CdIrAl2 (Cmcm)

CdIrAl2 was derived from CaIrSn2 (Cmcm) by replacing Ca by Cd, then replacing Sn by Al.

How was it computed?
VASP relaxed the cell in r2SCAN, with PBE PAW potentials (Al, Cd, Ir), a 450 eV cutoff, Gaussian smearing of 0.1 eV. A copy was also relaxed with PBEsol (VASP), the machine-learned potential PET-MAD-S 1.6 and SOGGA (VASP).

Computing times, on virtual CPUs of a shared Intel Xeon server
Method | k-points | One run
r2SCAN (VASP) | 9×9×4 | not given
r2SCAN (GPAW) | 9×9×4 | 3 min on 8 CPUs
PBEsol (VASP) | 9×9×4 | not given
SOGGA (VASP) | 9×9×4 | not given
PET-MAD-S 1.6 | n/a | under 1 s on 1 CPU
One run is the wall time to compute the 8-atom cell from scratch, at fixed geometry with those k-points, plus any analysis of its bands, orbitals and charges, which differs between methods.

SOGGA is a GGA for solids, which keeps the gradient expansion to second order. The density of states is a broadened average over interpolated bands, and can be 20% or more from the value at the Fermi level itself.

Where are the atoms?
data_CdIrAl2
_symmetry_space_group_name_H-M 'Cmcm'
_symmetry_Int_Tables_number 63
_cell_length_a 3.777
_cell_length_b 9.715
_cell_length_c 7.567
_cell_angle_alpha 90
_cell_angle_beta 90
_cell_angle_gamma 90
loop_
_atom_site_label
_atom_site_fract_x
_atom_site_fract_y
_atom_site_fract_z
Cd1 0 0.0445 0.75
Al1 0 0.6527 0.0574
Ir1 0 0.239 0.25

What does the calculation predict?
Property | Method and value
Formation energy (eV/atom) | r2SCAN gives −0.457, PBEsol gives −0.406, PET-MAD-S 1.6 gives −0.444, SOGGA gives −0.365
Volume per atom (Å³) | r2SCAN gives 17.36, PBEsol gives 17.03, PET-MAD-S 1.6 gives 17.20, SOGGA gives 16.86
Bulk modulus (GPa) | PET-MAD-S 1.6 gives 103
Density of states within 0.4 eV of E_F (states/eV per atom) | r2SCAN gives 0.32, PBEsol gives 0.33, SOGGA gives 0.33

It has no band gap in r2SCAN.

What is known of its stability?
At 0 K, PET-MAD-S 1.6 finds no imaginary vibration in a supercell of 64 atoms.